Trigonal NdAuPb from first principles

NdAuPb was built from NdAuSn (P63mc) by replacing Sn by Pb, then relaxing it anew from a structure of space group P-3m1.

How was it computed?
VASP relaxed the cell in PBEsol, with PBE PAW potentials (Nd, Au, Pb_d), a 500 eV cutoff, Gaussian smearing of 0.1 eV. That geometry also served for r2SCAN+D3(BJ) (VASP). A copy was also relaxed with the machine-learned potential SevenNet-0.

Computing times, on virtual CPUs of a shared server
Method | k-points | One run
PBEsol (VASP) | 9×9×5 | 3.7 min on 12 CPUs
r2SCAN+D3(BJ) (VASP) | 9×9×5 | 15 min on 16 CPUs
SevenNet-0 | n/a | under 1 s on 1 CPU
One run is the wall time to compute the 6-atom cell from scratch, at fixed geometry with those k-points, plus any analysis of its bands, orbitals and charges, which differs between methods.

The density of states is a broadened average over interpolated bands, and can be 20% or more from the value at the Fermi level itself. PBEsol: Without U the 4f levels lie too near the Fermi level. r2SCAN+D3(BJ): Without U the 4f levels lie too near the Fermi level. The spins were started parallel, and another order may lie lower.

Where are the atoms?
data_NdAuPb
_symmetry_space_group_name_H-M 'P-3m1'
_symmetry_Int_Tables_number 164
_cell_length_a 4.781
_cell_length_b 4.781
_cell_length_c 8.115
_cell_angle_alpha 90
_cell_angle_beta 90
_cell_angle_gamma 120
loop_
_atom_site_label
_atom_site_fract_x
_atom_site_fract_y
_atom_site_fract_z
Pb1 0.3333 0.6667 0.0815
Nd1 0 0 0.3004
Au1 0.3333 0.6667 0.4915

What does the calculation predict?
Property | PBEsol | SevenNet-0 | r2SCAN+D3(BJ)
Formation energy (eV/atom) | −0.545 | −0.519 | n/a
Spin moment per atom (μB) | 1.25 | n/a | 1.34
Volume per atom (Å³) | 26.78 | 28.39 | n/a
Density of states at E_F (states/eV per atom) | 1.84 | n/a | 1.34

It has no band gap in PBEsol, and the states at the Fermi level are mainly Nd f. All-electron WC in the program FLEUR disagrees on the density of states at E_F, giving 5.50 states/eV per atom.

What is known of its stability?
At 0 K, SevenNet-0 finds almost no stiffness against one strain. In PBEsol another structure, of space group P63mc, lies 103 meV/atom lower.